Relaxed structures: NaAgC2N2

In NaAgC2N2, every Na atom was replaced by Li, K or Rb. Each began in the structure of NaAgC2N2, and the atoms and the lattice relaxed within its symmetry.

NaAgC2N2 (R-3m), relaxed in r2SCAN (VASP):
{"group": "R-3m", "cell": {"a": 3.602, "c": 27.307}, "sites": [["Ag", "3b", 0, 0, 0.5], ["C", "6c", 0, 0, 0.4257], ["N", "6c", 0, 0, 0.383], ["Na", "3a", 0, 0, 0]]}

NaAgC2N2 (R-3m), relaxed in LDA (Quantum ESPRESSO):
{"group": "R-3m", "cell": {"a": 3.43, "c": 27.167}, "sites": [["Ag", "3a", 0, 0, 0], ["C", "6c", 0, 0, 0.0732], ["N", "6c", 0, 0, 0.1161], ["Na", "3b", 0, 0, 0.5]]}

LiAgC2N2 (R-3m), relaxed in PBEsol (VASP):
{"group": "R-3m", "cell": {"a": 3.307, "c": 26.277}, "sites": [["Ag", "3a", 0, 0, 0], ["C", "6c", 0, 0, 0.0765], ["Li", "3b", 0, 0, 0.5], ["N", "6c", 0, 0, 0.1211]]}

LiAgC2N2 (R-3m), relaxed in LDA (Quantum ESPRESSO):
{"group": "R-3m", "cell": {"a": 3.194, "c": 26.045}, "sites": [["Ag", "3b", 0, 0, 0.5], ["C", "6c", 0, 0, 0.4234], ["Li", "3a", 0, 0, 0], ["N", "6c", 0, 0, 0.3787]]}

KAgC2N2 (R-3m), relaxed in LDA (Quantum ESPRESSO):
{"group": "R-3m", "cell": {"a": 3.844, "c": 28.206}, "sites": [["Ag", "3b", 0, 0, 0.5], ["C", "6c", 0, 0, 0.4296], ["K", "3a", 0, 0, 0], ["N", "6c", 0, 0, 0.3883]]}

RbAgC2N2 (R-3m), relaxed in PBEsol (VASP):
{"group": "R-3m", "cell": {"a": 4.486, "c": 28.007}, "sites": [["Ag", "3b", 0, 0, 0.5], ["C", "6c", 0, 0, 0.4284], ["N", "6c", 0, 0, 0.3865], ["Rb", "3a", 0, 0, 0]]}

RbAgC2N2 (R-3m), relaxed in LDA (Quantum ESPRESSO):
{"group": "R-3m", "cell": {"a": 4.123, "c": 28.448}, "sites": [["Ag", "3b", 0, 0, 0.5], ["C", "6c", 0, 0, 0.4302], ["N", "6c", 0, 0, 0.3892], ["Rb", "3a", 0, 0, 0]]}
